Crystal record: Cs2SrZnI2Br4 (I4/mmm)

Cs2SrZnI2Br4 was built from Cs2SrMgBr6 (Fm-3m) by replacing Mg by Mn, then replacing 33.3% of the Br by I in an ordered pattern, then replacing Mn by Zn.

The geometry is from HSE06 (our DFT code, 420 eV cutoff) under symmetry constraints. Single-point runs followed with optB88-vdW+U+SOC (VASP; U = 4 eV on Mn d, U = 7.5 eV on Zn d). Values from r2SCAN (our DFT code) follow a separate relaxation.

Computing times, on virtual CPUs of a shared AMD EPYC server
Method | k-points | One run
HSE06 (our DFT code) | 4×4×4 | 46 s on 4 CPUs
r2SCAN (our DFT code) | 4×4×4 | 58 s on 1 CPU
optB88-vdW+U+SOC (VASP) | 4×4×4 | not given
LAK (VASP) | 4×4×4 | not given
TASK (GPAW) | 4×4×4 | not given
M06-SX (VASP) | 2×2×2 | not given
One run is the wall time to compute the 10-atom cell from scratch, at fixed geometry with those k-points, plus any analysis of its bands, orbitals and charges, which differs between methods. Semilocal runs correct the energies, forces and stresses of M06-SX (VASP) for a coarse k-mesh, and a single run's time leaves them out.

The formation energy's elemental references include the Br2 molecule and the I2 molecule.

The crystal is tetragonal (I4/mmm). Its primitive cell in fractional coordinates:
a, b, c = 8.34, 8.34, 7.962 Å; α, β, γ = 61.49°, 61.49°, 57.02°
Zn 0.5 0.5 0.5
Br 0.7322 0.2678 0.2678
Br 0.2678 0.7322 0.7322
Br 0.2678 0.7322 0.2678
Br 0.7322 0.2678 0.7322
I 0.2626 0.2626 0.7374
I 0.7374 0.7374 0.2626
Sr 0 0 0
Cs 0.25 0.25 0.25
Cs 0.75 0.75 0.75

Property | Method and value
Band gap (eV) | HSE06 gives 3.54, r2SCAN gives 3.02, optB88-vdW+U+SOC gives 2.18
Formation energy (eV/atom) | HSE06 gives −1.694, r2SCAN gives −1.829
Volume per atom (Å³) | HSE06 gives 39.01, r2SCAN gives 38.50
Harmonic-mean electron mass (m_e) | r2SCAN gives 0.338
Harmonic-mean hole mass (m_e) | r2SCAN gives 1.18
Highest TO phonon at Γ (cm⁻¹) | HSE06 gives 160, r2SCAN gives 164

In HSE06 the gap is direct. TASK in the program GPAW disagrees on the harmonic-mean electron mass, giving 0.433 m_e.

At 0 K, HSE06 finds a vibration that is very soft or unstable.